Relaxed structures: CaH4CdO4

One point defect at a time was put into a sheet of CaH4CdO4: H vacancy (site 1 of 2); H vacancy (site 2 of 2). The perfect cell has 20 atoms. Its lattice was held, and the atoms relaxed.

A sheet of CaH4CdO4, relaxed in PBE (GPAW):
20
Lattice="-3.6047 6.1942 0 -3.6047 -6.1942 0 0 0 17.2419" pbc="T T F"
H -3.605 -1.926 6.527
H -5.407 0.836 6.54
H -1.802 0.836 6.54
H -3.605 4.268 6.527
O -3.605 -2.06 7.486
O -5.407 1.014 7.492
O -1.802 1.014 7.492
O -3.605 4.134 7.486
Ca -1.802 -3.097 8.621
Cd -3.605 0 8.621
Cd 0 0 8.621
Ca -1.802 3.097 8.621
O -5.407 -1.014 9.75
O -1.802 -1.014 9.75
O -3.605 -4.134 9.756
O -3.605 2.06 9.756
H -3.605 -4.268 10.715
H -5.407 -0.836 10.702
H -1.802 -0.836 10.702
H -3.605 1.926 10.715

A neutral H vacancy (site 1 of 2) in a sheet of CaH4CdO4, 20-atom cell, spin-polarized, relaxed in PBE (GPAW):
19
Lattice="-3.6047 6.1942 0 -3.6047 -6.1942 0 0 0 17.2419" pbc="T T F"
H -3.617 -1.869 6.506
H -3.592 4.325 6.506
H -5.407 0.749 6.592
H -1.802 0.664 6.591
O -3.615 -2.044 7.459
O -5.407 0.99 7.531
O -1.802 0.981 7.507
O -3.594 4.151 7.459
Ca -1.802 -3.073 8.597
Ca -1.802 3.097 8.599
Cd -7.191 0.004 8.685
Cd -3.623 0.004 8.685
O -1.802 -0.929 9.647
O -3.594 -4.096 9.732
O -3.615 2.098 9.732
O -5.407 -1.045 9.766
H -3.635 -4.229 10.691
H -5.407 -0.916 10.727
H -3.574 1.965 10.691

A neutral H vacancy (site 2 of 2) in a sheet of CaH4CdO4, 20-atom cell, spin-polarized, relaxed in PBE (GPAW):
19
Lattice="-3.6047 6.1942 0 -3.6047 -6.1942 0 0 0 17.2419" pbc="T T F"
H -5.384 0.793 6.543
H -1.825 0.793 6.543
H -3.605 4.289 6.553
O -5.417 1.033 7.482
O -1.792 1.033 7.482
O -3.605 4.154 7.512
O -3.605 -1.951 7.61
Cd -3.605 -6.185 8.6
Ca -5.396 -3.09 8.598
Ca -1.814 -3.09 8.598
Cd -3.605 0.023 8.594
O -5.395 -1.011 9.747
O -1.815 -1.011 9.747
O -3.605 2.029 9.731
O -3.605 -4.162 9.761
H -3.605 -4.319 10.717
H -5.338 -0.829 10.699
H -1.871 -0.829 10.699
H -3.605 1.872 10.687
